Ta2MoZnGa (Pmc21)

Ta2MoZnGa was built from Ta2MoGa2 (P4/mbm) by replacing 50% of the Ga by Zn in an ordered pattern.

Structure relaxed by r2SCAN in the program VASP. Relaxed separately: the machine-learned potential PET-OMAD-S.

Computing times, on virtual CPUs of a shared AMD EPYC server
Method | k-points | One run
r2SCAN (VASP) | 5×5×9 | not given
r2SCAN (GPAW) | 5×5×9 | 3.9 min on 8 CPUs
PET-OMAD-S | n/a | under 1 s on 1 CPU
One run is the wall time to compute the 10-atom cell from scratch, at fixed geometry with those k-points, plus any analysis of its bands, orbitals and charges, which differs between methods.

The density of states is a broadened average over interpolated bands, and can be 20% or more from the value at the Fermi level itself.

The crystal is orthorhombic (Pmc21). Its primitive cell in POSCAR format:
Ta2MoZnGa
1.0
6.7473 0 0
0 6.7498 0
0 0 3.4741
Zn Ga Mo Ta
2 2 2 4
Direct
0.3753 0.8742 0.5
0.8753 0.6258 0.5
0.6245 0.1235 0.5
0.1245 0.3765 0.5
0.0002 0.0005 0.5
0.5002 0.4995 0.5
0.1774 0.679 0
0.8227 0.3246 0
0.3227 0.1754 0
0.6774 0.821 0

Property | r2SCAN | PET-OMAD-S
Formation energy (eV/atom) | −0.134 | −0.095
Volume per atom (Å³) | 15.82 | 15.50
Bulk modulus (GPa) | n/a | 198
Density of states within 0.4 eV of E_F (states/eV per atom) | 0.34 | n/a

It has no band gap in r2SCAN, and the states at the Fermi level are mainly Ta d and Mo d.

At 0 K, PET-OMAD-S finds no imaginary vibration in a supercell of 20 atoms.